Relaxed structures: HfTiNbN3

One point defect at a time was put into HfTiNbN3: N vacancy (next to 4 Hf, 1 Nb and 1 Ti); Nb-on-Ti antisite. The perfect cell has 30 atoms. Its lattice was held, and the atoms relaxed.

A neutral N vacancy (next to 4 Hf, 1 Nb and 1 Ti) in HfTiNbN3 (I4mm), 30-atom cell, relaxed in PBEsol (VASP):
{"group": "I4", "cell": {"a": 6.916, "c": 13.169}, "sites": [["Hf", "2a", 0, 0, 0.7343], ["Hf", "8c", 0.1037, 0.3036, 0.235], ["N", "2a", 0, 0, 0.5666], ["N", "2a", 0, 0, 0.8971], ["N", "8c", 0.0998, 0.3025, 0.7351], ["N", "8c", 0.1011, 0.2977, 0.3972], ["N", "8c", 0.1032, 0.2962, 0.0665], ["Nb", "2a", 0, 0, 0.0586], ["Nb", "8c", 0.0955, 0.3049, 0.5583], ["Ti", "2a", 0, 0, 0.4115], ["Ti", "8c", 0.0966, 0.303, 0.907]]}

A neutral Nb-on-Ti antisite in HfTiNbN3 (I4mm), 30-atom cell, relaxed in PBEsol (VASP):
{"group": "I4", "cell": {"a": 6.916, "c": 13.169}, "sites": [["Hf", "2a", 0, 0, 0.3386], ["Hf", "8c", 0.1008, 0.3008, 0.8338], ["N", "2a", 0, 0, 0.1731], ["N", "2a", 0, 0, 0.4986], ["N", "2a", 0, 0, 0.8344], ["N", "8c", 0.0993, 0.301, 0.6667], ["N", "8c", 0.1003, 0.3001, 0.3348], ["N", "8c", 0.1022, 0.3064, 0.9962], ["Nb", "2a", 0, 0, 0.0078], ["Nb", "2a", 0, 0, 0.6581], ["Nb", "8c", 0.1008, 0.2996, 0.1578], ["Ti", "8c", 0.104, 0.302, 0.5081]]}
